Relaxed structures: In2O3

Biaxial strain was applied to In2O3 in the (001) plane. Positive strain is tensile. The atoms and the rest of the lattice relaxed, so that the only stress is the imposed one.

In2O3 (Pbcn), +1.5% biaxial strain in the (001) plane, relaxed in r2SCAN:
{"group": "Pbcn", "cell": {"a": 8.094, "b": 5.599, "c": 5.538}, "sites": [["In", "8d", 0.1146, 0.2481, 0.0268], ["O", "4c", 0, 0.0408, 0.75], ["O", "8d", 0.151, 0.39, 0.3969]]}

In2O3 (Pbcn), +1.5% biaxial strain in the (001) plane, relaxed in PBEsol:
{"group": "Pbcn", "cell": {"a": 8.091, "b": 5.604, "c": 5.534}, "sites": [["In", "8d", 0.1149, 0.2483, 0.0263], ["O", "4c", 0, 0.04, 0.75], ["O", "8d", 0.1505, 0.3896, 0.3972]]}

In2O3 (Pbcn), +3% biaxial strain in the (001) plane, relaxed in r2SCAN:
{"group": "Pbcn", "cell": {"a": 8.214, "b": 5.682, "c": 5.467}, "sites": [["In", "8d", 0.1147, 0.2486, 0.0249], ["O", "4c", 0, 0.0398, 0.75], ["O", "8d", 0.1512, 0.3896, 0.398]]}

In2O3 (Pbcn), +3% biaxial strain in the (001) plane, relaxed in PBEsol:
{"group": "Pbcn", "cell": {"a": 8.21, "b": 5.687, "c": 5.462}, "sites": [["In", "8d", 0.115, 0.2488, 0.0244], ["O", "4c", 0, 0.039, 0.75], ["O", "8d", 0.1508, 0.3892, 0.3984]]}

In2O3 (Pbcn), +4.5% biaxial strain in the (001) plane, relaxed in r2SCAN:
{"group": "Pbcn", "cell": {"a": 8.333, "b": 5.764, "c": 5.399}, "sites": [["In", "8d", 0.115, 0.2488, 0.0232], ["O", "4c", 0, 0.0397, 0.75], ["O", "8d", 0.1516, 0.3892, 0.3985]]}

In2O3 (Pbcn), +4.5% biaxial strain in the (001) plane, relaxed in PBEsol:
{"group": "Pbcn", "cell": {"a": 8.33, "b": 5.77, "c": 5.391}, "sites": [["In", "8d", 0.1152, 0.2491, 0.0227], ["O", "4c", 0, 0.039, 0.75], ["O", "8d", 0.1511, 0.3888, 0.3992]]}

In2O3 (Pbcn), +4.5% biaxial strain in the (001) plane, relaxed in r2SCAN+D3(BJ)-ATM:
{"group": "Pbcn", "cell": {"a": 8.316, "b": 5.754, "c": 5.387}, "sites": [["In", "8d", 0.1151, 0.2489, 0.0232], ["O", "4c", 0, 0.0395, 0.75], ["O", "8d", 0.1515, 0.3891, 0.399]]}

In2O3 (Pbcn), +4.5% biaxial strain in the (001) plane, other dimensions held, relaxed in r2SCAN:
{"group": "Pbcn", "cell": {"a": 8.333, "b": 5.764, "c": 5.611}, "sites": [["In", "8d", 0.1135, 0.2485, 0.0249], ["O", "4c", 0, 0.0405, 0.75], ["O", "8d", 0.1514, 0.3899, 0.3958]]}

In2O3 (Pbcn), +4.5% biaxial strain in the (001) plane, other dimensions held, relaxed in PBEsol:
{"group": "Pbcn", "cell": {"a": 8.33, "b": 5.77, "c": 5.609}, "sites": [["In", "8d", 0.1136, 0.2487, 0.0245], ["O", "4c", 0, 0.0397, 0.75], ["O", "8d", 0.151, 0.3895, 0.3962]]}
